Relaxed structures: BaCF

In BaCF, one C atom in 8 was replaced by B, N or P. All runs used one cell of 24 atoms, in which the atoms and the lattice relaxed.

BaCF (C2/m), relaxed in PBEsol:
{"group": "C2/m", "cell": {"a": 7.602, "b": 4.336, "c": 7.606, "beta": 94.5}, "sites": [["Ba", "4i", 0.1499, 0, 0.2674], ["C", "4i", 0.0353, 0.5, 0.9278], ["F", "4i", 0.1757, 0, 0.6139]]}

BaCF (C2/m), relaxed in r2SCAN+D4:
{"group": "C2/m", "cell": {"a": 7.69, "b": 4.375, "c": 7.656, "beta": 94.69}, "sites": [["Ba", "4i", 0.1491, 0, 0.2669], ["C", "4i", 0.0388, 0.5, 0.9312], ["F", "4i", 0.176, 0, 0.6138]]}

BaCF (C2/m), relaxed in PBE0:
{"group": "C2/m", "cell": {"a": 7.71, "b": 4.385, "c": 7.662, "beta": 94.58}, "sites": [["Ba", "4i", 0.1499, 0, 0.2662], ["C", "4i", 0.0382, 0.5, 0.9311], ["F", "4i", 0.1758, 0, 0.6139]]}

B substituting for C in BaCF (C2/m), 1 in 8, spin-polarized, relaxed in r2SCAN:
24
Lattice="0 -8.7315 0 -7.7877 4.3657 0.0397 0.6612 4.3657 -7.6021" pbc="T T T"
B -3.929 0 -7.282
C 0.316 -2.211 -7.084
C 0.316 2.211 -7.084
C -3.557 4.366 -7.074
Ba -2.238 -2.155 -5.605
Ba -2.238 2.155 -5.605
Ba -6.101 4.366 -5.572
Ba -6.309 0 -5.433
F -4.84 -2.126 -4.668
F -0.928 0 -4.675
F -4.84 2.126 -4.668
F -1.013 -4.366 -4.639
F -2.258 -2.18 -2.926
F -2.258 2.18 -2.926
F -6.14 4.366 -2.944
F -6.208 0 -2.836
Ba -0.998 -4.366 -1.955
Ba -4.843 -2.183 -2.001
Ba -0.949 0 -2.022
Ba -4.843 2.183 -2.001
C -3.499 0 -0.5
C -3.398 -4.366 -0.354
C -7.382 -2.19 -0.446
C -7.382 2.19 -0.446

B substituting for C in BaCF (C2/m), 1 in 8, spin-polarized, relaxed in r2SCAN+D4:
24
Lattice="0 -8.7081 0 -7.7677 4.3541 0.0415 0.6614 4.3541 -7.5887" pbc="T T T"
B -3.921 0 -7.27
C 0.317 -2.204 -7.071
C 0.317 2.204 -7.071
C -3.549 4.354 -7.063
Ba -2.233 -2.148 -5.596
Ba -2.233 2.148 -5.596
Ba -6.085 4.354 -5.559
Ba -6.292 0 -5.421
F -4.825 -2.12 -4.659
F -0.923 0 -4.667
F -4.825 2.12 -4.659
F -1.014 -4.354 -4.631
F -2.252 -2.173 -2.921
F -2.252 2.173 -2.921
F -6.122 4.354 -2.937
F -6.192 0 -2.828
Ba -0.995 -4.354 -1.952
Ba -4.828 -2.177 -1.996
Ba -0.943 0 -2.019
Ba -4.828 2.177 -1.996
C -3.485 0 -0.496
C -7.362 -2.186 -0.445
C -7.362 2.186 -0.445
C -3.387 -4.354 -0.349

B substituting for C in BaCF (C2/m), 1 in 8, spin-polarized, relaxed in PBE0:
24
Lattice="0 -8.7347 0 -7.7918 4.3674 0.0345 0.6564 4.3674 -7.601" pbc="T T T"
B -3.925 0 -7.282
C 0.319 -2.21 -7.079
C 0.319 2.21 -7.079
C -3.561 4.367 -7.075
Ba -2.236 -2.157 -5.612
Ba -2.236 2.157 -5.612
Ba -6.101 4.367 -5.577
Ba -6.313 0 -5.439
F -4.845 -2.126 -4.669
F -0.938 0 -4.675
F -4.845 2.126 -4.669
F -1.011 -4.367 -4.644
F -2.262 -2.182 -2.927
F -2.262 2.182 -2.927
F -6.146 4.367 -2.949
F -6.214 0 -2.842
Ba -1.001 -4.367 -1.953
Ba -4.854 -2.186 -1.997
Ba -0.961 0 -2.019
Ba -4.854 2.186 -1.997
C -7.394 -2.195 -0.454
C -3.508 0 -0.502
C -7.394 2.195 -0.454
C -3.399 -4.367 -0.365

B substituting for C in BaCF (C2/m), 1 in 8, spin-polarized, relaxed in HSE06:
24
Lattice="0 -8.7392 0 -7.7937 4.3696 0.0334 0.6556 4.3696 -7.6045" pbc="T T T"
B -3.922 0 -7.283
C 0.319 -2.211 -7.081
C 0.319 2.211 -7.081
C -3.563 4.37 -7.077
Ba -2.236 -2.159 -5.614
Ba -2.236 2.159 -5.614
Ba -6.103 4.37 -5.58
Ba -6.313 0 -5.442
F -4.846 -2.127 -4.671
F -0.941 0 -4.678
F -4.846 2.127 -4.671
F -1.011 -4.37 -4.647
F -6.149 4.37 -2.951
F -2.263 -2.183 -2.929
F -2.263 2.183 -2.929
F -6.216 0 -2.845
Ba -1.002 -4.37 -1.954
Ba -4.857 -2.188 -1.998
Ba -0.964 0 -2.021
Ba -4.857 2.188 -1.998
C -7.398 -2.196 -0.456
C -3.51 0 -0.503
C -7.398 2.196 -0.456
C -3.401 -4.37 -0.372

N substituting for C in BaCF (C2/m), 1 in 8, relaxed in r2SCAN:
24
Lattice="0 -8.7273 0 -7.7224 4.3636 0.0371 0.6548 4.3636 -7.5366" pbc="T T T"
C 0.198 -2.154 -7.109
N -3.685 0 -7.11
C 0.198 2.154 -7.109
C -3.623 4.364 -7.042
Ba -6.115 0 -5.586
Ba -2.225 -2.212 -5.518
Ba -2.225 2.212 -5.518
Ba -6.114 4.364 -5.533
F -0.943 -4.364 -4.617
F -4.823 -2.151 -4.63
F -1.01 0 -4.621
F -4.823 2.151 -4.63
F -2.242 -2.209 -2.881
F -6.096 0 -2.907
F -2.242 2.209 -2.881
F -6.065 4.364 -2.873
Ba -4.846 -2.156 -1.985
Ba -0.968 0 -1.967
Ba -4.846 2.156 -1.985
Ba -0.934 -4.364 -1.936
C -3.46 0 -0.458
C -7.262 -2.213 -0.395
C -7.262 2.213 -0.395
C -3.398 -4.364 -0.307

N substituting for C in BaCF (C2/m), 1 in 8, relaxed in PBEsol:
24
Lattice="0 -8.6282 0 -7.6139 4.3141 0.0508 0.6592 4.3141 -7.4714" pbc="T T T"
C 0.205 -2.124 -7.036
N -3.625 0 -7.031
C 0.205 2.124 -7.036
C -3.554 4.314 -6.957
Ba -2.187 -2.188 -5.465
Ba -6.024 0 -5.53
Ba -2.187 2.188 -5.465
Ba -6.023 4.314 -5.472
F -0.923 -4.314 -4.579
F -4.753 -2.126 -4.581
F -0.991 0 -4.577
F -4.753 2.126 -4.581
F -2.2 -2.186 -2.851
F -6.001 0 -2.867
F -2.2 2.186 -2.851
F -5.97 4.314 -2.836
Ba -4.769 -2.131 -1.96
Ba -4.769 2.131 -1.96
Ba -0.914 -4.314 -1.912
Ba -0.947 0 -1.949
C -3.416 0 -0.464
C -7.158 -2.191 -0.391
C -7.158 2.191 -0.391
C -3.344 -4.314 -0.306

N substituting for C in BaCF (C2/m), 1 in 8, relaxed in r2SCAN+D4:
24
Lattice="0 -8.7032 0 -7.7018 4.3516 0.0405 0.6564 4.3516 -7.5203" pbc="T T T"
C 0.197 -2.148 -7.095
N -3.673 0 -7.095
C 0.197 2.148 -7.095
C -3.613 4.352 -7.025
Ba -6.098 0 -5.572
Ba -2.22 -2.206 -5.506
Ba -2.22 2.206 -5.506
Ba -6.099 4.352 -5.518
F -0.938 -4.352 -4.607
F -4.809 -2.145 -4.618
F -1.005 0 -4.61
F -4.809 2.146 -4.618
F -2.234 -2.203 -2.873
F -6.077 0 -2.898
F -2.234 2.203 -2.873
F -6.049 4.352 -2.863
Ba -4.829 -2.151 -1.977
Ba -0.962 0 -1.962
Ba -4.829 2.151 -1.977
Ba -0.928 -4.352 -1.931
C -3.449 0 -0.455
C -7.239 -2.206 -0.389
C -7.239 2.206 -0.389
C -3.386 -4.352 -0.306

N substituting for C in BaCF (C2/m), 1 in 8, relaxed in HSE06:
24
Lattice="0 -8.7345 0 -7.7447 4.3672 0.028 0.6478 4.3672 -7.5343" pbc="T T T"
C 0.188 -2.158 -7.112
N -3.698 0 -7.113
C 0.188 2.158 -7.112
C -3.644 4.367 -7.047
Ba -6.139 0 -5.599
Ba -6.123 4.367 -5.551
Ba -2.223 -2.226 -5.518
Ba -2.223 2.226 -5.518
F -0.943 -4.367 -4.617
F -4.838 -2.138 -4.639
F -1.029 0 -4.616
F -4.838 2.138 -4.639
F -2.257 -2.223 -2.881
F -6.124 0 -2.912
F -2.257 2.223 -2.881
F -6.07 4.367 -2.884
Ba -4.878 -2.145 -1.993
Ba -0.989 0 -1.957
Ba -4.878 2.145 -1.993
Ba -0.943 -4.367 -1.927
C -3.468 0 -0.458
C -7.282 -2.212 -0.4
C -7.282 2.212 -0.4
C -3.413 -4.367 -0.309

P substituting for C in BaCF (C2/m), 1 in 8, spin-polarized, relaxed in r2SCAN:
24
Lattice="0 -8.7593 0 -7.8099 4.3796 0.0589 0.6834 4.3796 -7.7202" pbc="T T T"
P -3.945 0 -7.316
C 0.323 -2.221 -7.191
C 0.323 2.221 -7.191
C -3.508 4.38 -7.15
Ba -6.102 4.38 -5.657
Ba -2.202 -2.182 -5.607
Ba -2.202 2.182 -5.607
Ba -6.368 0 -5.487
F -1.025 -4.38 -4.667
F -4.875 -2.168 -4.721
F -0.909 0 -4.725
F -4.875 2.168 -4.721
F -2.241 -2.159 -2.963
F -2.241 2.159 -2.963
F -6.169 4.38 -2.988
F -6.181 0 -2.9
Ba -4.87 -2.179 -2.083
Ba -4.87 2.179 -2.083
Ba -0.939 -4.38 -1.994
Ba -0.944 0 -2.019
C -3.317 -4.38 -0.561
C -3.546 0 -0.506
C -7.417 -2.174 -0.417
C -7.417 2.174 -0.417

P substituting for C in BaCF (C2/m), 1 in 8, spin-polarized, relaxed in PBEsol:
24
Lattice="0 -8.6526 0 -7.6725 4.3263 0.0919 0.7046 4.3263 -7.648" pbc="T T T"
P -3.923 0 -7.256
C 0.344 -2.184 -7.121
C 0.344 2.184 -7.121
C -3.416 4.326 -7.066
Ba -2.153 -2.15 -5.561
Ba -2.153 2.15 -5.561
Ba -5.97 4.326 -5.575
Ba -6.264 0 -5.395
F -4.768 -2.125 -4.656
F -0.883 0 -4.687
F -4.768 2.125 -4.656
F -1.02 -4.326 -4.612
F -2.176 -2.134 -2.927
F -2.176 2.134 -2.927
F -6.024 4.326 -2.937
F -6.066 0 -2.834
Ba -4.753 -2.143 -2.042
Ba -0.897 0 -2.002
Ba -4.753 2.143 -2.042
Ba -0.917 -4.326 -1.945
C -3.266 -4.326 -0.509
C -3.463 0 -0.495
C -7.249 -2.176 -0.373
C -7.249 2.176 -0.373

P substituting for C in BaCF (C2/m), 1 in 8, spin-polarized, relaxed in r2SCAN+D4:
24
Lattice="0 -8.7503 0 -7.7814 4.3752 0.0513 0.6733 4.3752 -7.7292" pbc="T T T"
P -3.932 0 -7.331
C 0.32 -2.216 -7.193
C 0.32 2.216 -7.193
C -3.484 4.375 -7.147
Ba -6.085 4.375 -5.666
Ba -2.198 -2.178 -5.602
Ba -2.198 2.178 -5.602
Ba -6.346 0 -5.499
F -1.025 -4.375 -4.669
F -4.86 -2.165 -4.733
F -0.908 0 -4.726
F -4.86 2.165 -4.733
F -2.236 -2.156 -2.967
F -2.236 2.156 -2.967
F -6.155 4.375 -3.002
F -6.157 0 -2.916
Ba -4.858 -2.181 -2.099
Ba -4.858 2.181 -2.099
Ba -0.932 -4.375 -2.003
Ba -0.947 0 -2.022
C -3.307 -4.375 -0.585
C -3.557 0 -0.52
C -7.398 -2.174 -0.43
C -7.398 2.174 -0.43

P substituting for C in BaCF (C2/m), 1 in 8, spin-polarized, relaxed in PBE0:
24
Lattice="0 -8.7622 0 -7.8272 4.3811 0.0447 0.6709 4.3811 -7.7151" pbc="T T T"
P -3.944 0 -7.311
C 0.32 -2.225 -7.179
C 0.32 2.225 -7.179
C -3.524 4.381 -7.146
Ba -6.117 4.381 -5.666
Ba -2.205 -2.185 -5.61
Ba -2.205 2.185 -5.61
Ba -6.378 0 -5.502
F -1.017 -4.381 -4.674
F -4.895 -2.172 -4.722
F -0.923 0 -4.731
F -4.895 2.172 -4.722
F -2.254 -2.158 -2.969
F -2.254 2.158 -2.969
F -6.196 4.381 -2.993
F -6.201 0 -2.913
Ba -4.899 -2.184 -2.083
Ba -4.899 2.184 -2.083
Ba -0.948 -4.381 -1.995
Ba -0.968 0 -2.017
C -3.326 -4.381 -0.585
C -3.568 0 -0.513
C -7.45 -2.172 -0.437
C -7.45 2.172 -0.437

P substituting for C in BaCF (C2/m), 1 in 8, spin-polarized, relaxed in HSE06:
24
Lattice="0 -8.7668 0 -7.8288 4.3834 0.0434 0.6697 4.3834 -7.7188" pbc="T T T"
P -3.944 0 -7.315
C 0.319 -2.225 -7.182
C 0.319 2.225 -7.182
C -3.523 4.383 -7.148
Ba -6.118 4.383 -5.669
Ba -2.205 -2.187 -5.612
Ba -2.205 2.187 -5.612
Ba -6.38 0 -5.507
F -1.017 -4.383 -4.676
F -4.898 -2.174 -4.725
F -0.924 0 -4.733
F -4.898 2.174 -4.725
F -2.254 -2.158 -2.971
F -2.254 2.158 -2.971
F -6.198 4.383 -2.996
F -6.202 0 -2.917
Ba -4.902 -2.185 -2.085
Ba -4.902 2.185 -2.085
Ba -0.948 -4.383 -1.995
Ba -0.97 0 -2.018
C -3.328 -4.383 -0.589
C -3.572 0 -0.516
C -7.452 -2.175 -0.438
C -7.452 2.175 -0.438
